Relaxed structures: TiTaC2

Biaxial strain was applied to TiTaC2 in the (0001) plane. Positive strain is tensile. Indices refer to the conventional cell of the ordered crystal (R-3m). On the cubic axes of the simpler crystal in which Ti and Ta aren't told apart, (0001) is of the type {111}. The atoms and the rest of the lattice relaxed, so that the only stress is the imposed one.

TiTaC2 (R-3m), -0.5% biaxial strain in the (0001) plane, relaxed in PBEsol (VASP):
{"group": "R-3m", "cell": {"a": 3.081, "c": 15.168}, "sites": [["C", "6c", 0, 0, 0.2484], ["Ta", "3a", 0, 0, 0], ["Ti", "3b", 0, 0, 0.5]]}

TiTaC2 (R-3m), +0.5% biaxial strain in the (0001) plane, relaxed in PBEsol (VASP):
{"group": "R-3m", "cell": {"a": 3.112, "c": 15.07}, "sites": [["C", "6c", 0, 0, 0.2486], ["Ta", "3a", 0, 0, 0], ["Ti", "3b", 0, 0, 0.5]]}

TiTaC2 (R-3m), +1% biaxial strain in the (0001) plane, relaxed in PBEsol (VASP):
{"group": "R-3m", "cell": {"a": 3.128, "c": 15.023}, "sites": [["C", "6c", 0, 0, 0.2487], ["Ta", "3a", 0, 0, 0], ["Ti", "3b", 0, 0, 0.5]]}

TiTaC2 (R-3m), +1% biaxial strain in the (0001) plane, other dimensions held, relaxed in PBEsol (VASP):
{"group": "R-3m", "cell": {"a": 3.128, "c": 15.118}, "sites": [["C", "6c", 0, 0, 0.2487], ["Ta", "3a", 0, 0, 0], ["Ti", "3b", 0, 0, 0.5]]}
